Relaxed structures: Mo3S3Se2Te

In Mo3S3Se2Te, a fraction x of the Mo atoms was replaced by Re. Every composition used one cell of 9 atoms with 3 of these sites, and the atoms and the lattice relaxed.

Mo3S3Se2Te (Cm), relaxed in vdW-DF3-opt1 (Quantum ESPRESSO):
{"group": "Cm", "cell": {"a": 16.878, "b": 3.267, "c": 6.742, "beta": 106.18}, "sites": [["Mo", "2a", 0.166, 0.5, 0.9948], ["Mo", "2a", 0.3353, 0, 0.9953], ["Mo", "2a", 0.4965, 0.5, 0.9888], ["S", "2a", 0.1973, 0, 0.7663], ["S", "2a", 0.3603, 0.5, 0.755], ["S", "2a", 0.416, 0.5, 0.2304], ["Se", "2a", 0.0255, 0.5, 0.73], ["Se", "2a", 0.0803, 0.5, 0.2492], ["Te", "2a", 0.2569, 0, 0.2962]]}

Mo3S3Se2Te (Cm), relaxed in r2SCAN+rVV10 (our DFT code):
{"group": "Cm", "cell": {"a": 16.958, "b": 3.279, "c": 6.829, "beta": 106.11}, "sites": [["Mo", "2a", 0.0037, 0, 0.0109], ["Mo", "2a", 0.1646, 0.5, 0.0044], ["Mo", "2a", 0.3339, 0, 0.0044], ["S", "2a", 0.0843, 0, 0.7735], ["S", "2a", 0.1394, 0, 0.2406], ["S", "2a", 0.3021, 0.5, 0.229], ["Se", "2a", 0.4202, 0, 0.7557], ["Se", "2a", 0.474, 0, 0.2643], ["Te", "2a", 0.2438, 0.5, 0.7112]]}

Mo3S3Se2Te (Cm), relaxed in LDA (SIESTA):
{"group": "Cm", "cell": {"a": 16.745, "b": 3.246, "c": 6.63, "beta": 106.42}, "sites": [["Mo", "2a", 0.1662, 0.5, 0.9943], ["Mo", "2a", 0.3354, 0, 0.9949], ["Mo", "2a", 0.4962, 0.5, 0.989], ["S", "2a", 0.1969, 0, 0.7625], ["S", "2a", 0.3598, 0.5, 0.7516], ["S", "2a", 0.4164, 0.5, 0.2339], ["Se", "2a", 0.0243, 0.5, 0.7232], ["Se", "2a", 0.081, 0.5, 0.2561], ["Te", "2a", 0.2579, 0, 0.3006]]}

ReMo2S3Se2Te (Cm), relaxed in rVV10 (our DFT code):
{"group": "Cm", "cell": {"a": 17.132, "b": 3.331, "c": 6.797, "beta": 106.2}, "sites": [["Mo", "2a", 0.1655, 0.5, 0.9929], ["Mo", "2a", 0.338, 0, 0.9954], ["Re", "2a", 0.4943, 0.5, 0.9893], ["S", "2a", 0.1988, 0, 0.768], ["S", "2a", 0.3611, 0.5, 0.7533], ["S", "2a", 0.417, 0.5, 0.2339], ["Se", "2a", 0.0239, 0.5, 0.7297], ["Se", "2a", 0.0788, 0.5, 0.2483], ["Te", "2a", 0.2567, 0, 0.2951]]}

ReMo2S3Se2Te (Cm), relaxed in vdW-DF3-opt1 (Quantum ESPRESSO):
{"group": "Cm", "cell": {"a": 16.699, "b": 3.24, "c": 6.768, "beta": 106.11}, "sites": [["Mo", "2a", 0.1634, 0.5, 0.0054], ["Mo", "2a", 0.3346, 0, 0.007], ["Re", "2a", 0.0046, 0, 0.0111], ["S", "2a", 0.0827, 0, 0.7666], ["S", "2a", 0.1394, 0, 0.2472], ["S", "2a", 0.3026, 0.5, 0.235], ["Se", "2a", 0.4201, 0, 0.749], ["Se", "2a", 0.4762, 0, 0.2723], ["Te", "2a", 0.2424, 0.5, 0.7004]]}

ReMo2S3Se2Te (Cm), relaxed in r2SCAN+rVV10 (our DFT code):
{"group": "Cm", "cell": {"a": 16.908, "b": 3.307, "c": 6.772, "beta": 106.18}, "sites": [["Mo", "2a", 0.1612, 0.5, 0.0043], ["Mo", "2a", 0.3352, 0, 0.0066], ["Re", "2a", 0.0053, 0, 0.0103], ["S", "2a", 0.0829, 0, 0.77], ["S", "2a", 0.1385, 0, 0.243], ["S", "2a", 0.3009, 0.5, 0.2277], ["Se", "2a", 0.4222, 0, 0.7577], ["Se", "2a", 0.4763, 0, 0.2631], ["Te", "2a", 0.2436, 0.5, 0.7112]]}

ReMo2S3Se2Te (Cm), relaxed in HSE06+D3(BJ) (our DFT code):
{"group": "Cm", "cell": {"a": 16.414, "b": 3.182, "c": 6.532, "beta": 106.45}, "sites": [["Mo", "2a", 0.1634, 0.5, 0.0056], ["Mo", "2a", 0.3353, 0, 0.0075], ["Re", "2a", 0.0037, 0, 0.0093], ["S", "2a", 0.0821, 0, 0.759], ["S", "2a", 0.1395, 0, 0.2533], ["S", "2a", 0.3036, 0.5, 0.243], ["Se", "2a", 0.4184, 0, 0.7381], ["Se", "2a", 0.4777, 0, 0.2806], ["Te", "2a", 0.2422, 0.5, 0.6977]]}

ReMo2S3Se2Te (Cm), relaxed in LDA (SIESTA):
{"group": "Cm", "cell": {"a": 16.553, "b": 3.217, "c": 6.659, "beta": 106.47}, "sites": [["Mo", "2a", 0.1652, 0.5, 0.9925], ["Mo", "2a", 0.3368, 0, 0.9944], ["Re", "2a", 0.4952, 0.5, 0.9891], ["S", "2a", 0.1967, 0, 0.7615], ["S", "2a", 0.36, 0.5, 0.7493], ["S", "2a", 0.418, 0.5, 0.2371], ["Se", "2a", 0.0222, 0.5, 0.718], ["Se", "2a", 0.0812, 0.5, 0.2604], ["Te", "2a", 0.2588, 0, 0.3036]]}

Re2MoS3Se2Te (Cm), relaxed in rVV10 (our DFT code):
{"group": "Cm", "cell": {"a": 17.928, "b": 3.23, "c": 6.803, "beta": 106.17}, "sites": [["Mo", "2a", 0.3339, 0, 0.9977], ["Re", "2a", 0.1779, 0.5, 0.9944], ["Re", "2a", 0.481, 0.5, 0.986], ["S", "2a", 0.2012, 0, 0.7641], ["S", "2a", 0.3571, 0.5, 0.7484], ["S", "2a", 0.414, 0.5, 0.2405], ["Se", "2a", 0.0329, 0.5, 0.7555], ["Se", "2a", 0.0791, 0.5, 0.2203], ["Te", "2a", 0.2569, 0, 0.2992]]}

Re2MoS3Se2Te (Cm), relaxed in r2SCAN+rVV10 (our DFT code):
{"group": "Cm", "cell": {"a": 17.655, "b": 3.178, "c": 6.808, "beta": 105.92}, "sites": [["Mo", "2a", 0.1662, 0.5, 0.0026], ["Re", "2a", 0.0187, 0, 0.0137], ["Re", "2a", 0.3223, 0, 0.0047], ["S", "2a", 0.0863, 0, 0.7639], ["S", "2a", 0.1424, 0, 0.2483], ["S", "2a", 0.2987, 0.5, 0.2318], ["Se", "2a", 0.4214, 0, 0.7846], ["Se", "2a", 0.4663, 0, 0.2381], ["Te", "2a", 0.2438, 0.5, 0.7064]]}

Re2MoS3Se2Te (Cm), relaxed in HSE06+D3(BJ) (our DFT code):
{"group": "Cm", "cell": {"a": 17.398, "b": 3.12, "c": 6.485, "beta": 106.63}, "sites": [["Mo", "2a", 0.1668, 0.5, 0.0028], ["Re", "2a", 0.0188, 0, 0.0117], ["Re", "2a", 0.3223, 0, 0.0072], ["S", "2a", 0.0856, 0, 0.7502], ["S", "2a", 0.1436, 0, 0.2586], ["S", "2a", 0.3001, 0.5, 0.2466], ["Se", "2a", 0.419, 0, 0.7732], ["Se", "2a", 0.4676, 0, 0.2483], ["Te", "2a", 0.2422, 0.5, 0.6955]]}

Re3S3Se2Te (Cm), unstable to distortion according to a learned potential, relaxed in rVV10 (our DFT code):
{"group": "Cm", "cell": {"a": 17.626, "b": 3.265, "c": 6.705, "beta": 105.27}, "sites": [["Re", "2a", 0.0094, 0, 0.009], ["Re", "2a", 0.147, 0.5, 0.0038], ["Re", "2a", 0.3496, 0, 0.013], ["S", "2a", 0.0832, 0, 0.7502], ["S", "2a", 0.1377, 0, 0.2602], ["S", "2a", 0.2906, 0.5, 0.2006], ["Se", "2a", 0.4244, 0, 0.7444], ["Se", "2a", 0.4787, 0, 0.2772], ["Te", "2a", 0.2454, 0.5, 0.7356]]}

Re3S3Se2Te (Cm), unstable to distortion according to a learned potential, relaxed in HSE06+D3(BJ) (our DFT code):
{"group": "Cm", "cell": {"a": 17.063, "b": 3.167, "c": 6.385, "beta": 105.76}, "sites": [["Re", "2a", 0.1496, 0.5, 0.9872], ["Re", "2a", 0.353, 0, 0.9955], ["Re", "2a", 0.4917, 0.5, 0.9927], ["S", "2a", 0.2088, 0, 0.793], ["S", "2a", 0.3619, 0.5, 0.7313], ["S", "2a", 0.4173, 0.5, 0.2573], ["Se", "2a", 0.0191, 0.5, 0.7163], ["Se", "2a", 0.0772, 0.5, 0.2661], ["Te", "2a", 0.2554, 0, 0.2666]]}

Re3S3Se2Te (Cm), unstable to distortion according to a learned potential, relaxed in LDA (SIESTA):
{"group": "Cm", "cell": {"a": 17.139, "b": 3.169, "c": 6.508, "beta": 105.49}, "sites": [["Re", "2a", 0.0094, 0, 0.0094], ["Re", "2a", 0.1478, 0.5, 0.0041], ["Re", "2a", 0.3498, 0, 0.0162], ["S", "2a", 0.0822, 0, 0.7449], ["S", "2a", 0.1382, 0, 0.2657], ["S", "2a", 0.2912, 0.5, 0.2056], ["Se", "2a", 0.4225, 0, 0.7339], ["Se", "2a", 0.4806, 0, 0.289], ["Te", "2a", 0.2442, 0.5, 0.7252]]}
